ScZrTaV (Pmm2)

The starting structure is that of HfZr (P-6m2), with half of the Zr replaced by V and Hf replaced by equal parts of Sc and Ta in one ordered arrangement.

Method
PBEsol: plane-wave DFT (GPAW), gave the structure
r2SCAN: meta-GGA DFT (Quantum ESPRESSO), at the PBEsol geometry
PBE: plane-wave DFT (Quantum ESPRESSO), relaxed for itself

Computing times, on virtual CPUs of a shared server
Method | k-points | One run
PBEsol (GPAW) | 10×8×7 | not given
PBE (Quantum ESPRESSO) | 10×8×7 | 1.7 min on 8 CPUs
r2SCAN (Quantum ESPRESSO) | 10×8×7 | 5.8 min on 8 CPUs
One run is the wall time to compute the 4-atom cell from scratch, at fixed geometry with those k-points, plus any analysis of its bands, orbitals and charges, which differs between methods.

The density of states is a broadened average over interpolated bands, and can be 20% or more from the value at the Fermi level itself. The Fermi velocity is from interpolated bands, which at times puts it 10 to 20% too low.

Properties
Property | Method and value
Formation energy (eV/atom) | PBEsol gives 0.262, PBE gives 0.263
Volume per atom (Å³) | PBEsol gives 18.48, PBE gives 19.23
Bulk modulus (GPa) | PBEsol gives 117
Density of states at E_F (states/eV per atom) | PBEsol gives 1.06, r2SCAN gives 0.96, PBE gives 1.08
Shear modulus (GPa) | PBEsol gives 39
Debye temperature from elasticity (K) | PBEsol gives 276
Highest phonon at Γ (cm⁻¹) | PBEsol gives 262
Mean Fermi velocity (10⁵ m/s) | PBEsol gives 3.1, r2SCAN gives 3.3, PBE gives 3.0

It has no band gap in PBEsol. The machine-learned potential SevenNet-l3i5 has no result, as it relaxes the parent to another structure.

Stability
At 0 K, PBEsol finds no imaginary vibration at the zone centre. In PBEsol it is unstable against its elements.

Structure
{"space_group": "Pmm2 (No. 25)", "abc_angstrom": [3.36, 4.47, 4.921], "angles": [90, 90, 90], "sites": [["Sc", "1d", 0.5, 0.5, 0.1424], ["V", "1c", 0.5, 0, 0.5491], ["Zr", "1a", 0, 0, 0.0227], ["Ta", "1b", 0, 0.5, 0.6192]]}